Relaxed structures: FeSn2

A uniaxial stress strained FeSn2 along [001]. Positive strain is tensile. The atoms and the rest of the lattice relaxed, so that the only stress is the imposed one.

FeSn2 (Fmmm), -2% uniaxial strain along [001], spin-polarized, relaxed in PBEsol (VASP):
{"group": "Fmmm", "cell": {"a": 5.274, "b": 8.932, "c": 9.126}, "sites": [["Fe", "8f", 0.25, 0.25, 0.25], ["Sn", "8h", 0, 0.1631, 0.5], ["Sn", "8i", 0, 0, 0.1624]]}

FeSn2 (Fmmm), -1% uniaxial strain along [001], spin-polarized, relaxed in PBEsol (VASP):
{"group": "Fmmm", "cell": {"a": 5.262, "b": 9.023, "c": 9.11}, "sites": [["Fe", "8f", 0.25, 0.25, 0.25], ["Sn", "8h", 0, 0.1627, 0.5], ["Sn", "8i", 0, 0, 0.1625]]}

FeSn2 (Fmmm), +1% uniaxial strain along [001], spin-polarized, relaxed in PBEsol (VASP):
{"group": "Fmmm", "cell": {"a": 5.24, "b": 9.082, "c": 9.205}, "sites": [["Fe", "8f", 0.25, 0.25, 0.25], ["Sn", "8h", 0, 0.1626, 0.5], ["Sn", "8i", 0, 0, 0.1624]]}

FeSn2 (Fmmm), +2% uniaxial strain along [001], spin-polarized, relaxed in PBEsol (VASP):
{"group": "Fmmm", "cell": {"a": 5.23, "b": 9.069, "c": 9.296}, "sites": [["Fe", "8f", 0.25, 0.25, 0.25], ["Sn", "8h", 0, 0.1627, 0.5], ["Sn", "8i", 0, 0, 0.1623]]}

FeSn2 (Fmmm), +2% uniaxial strain along [001], other dimensions held, spin-polarized, relaxed in PBEsol (VASP):
{"group": "Fmmm", "cell": {"a": 5.25, "b": 9.096, "c": 9.296}, "sites": [["Fe", "8f", 0.25, 0.25, 0.25], ["Sn", "8h", 0, 0.1628, 0.5], ["Sn", "8i", 0, 0, 0.1623]]}
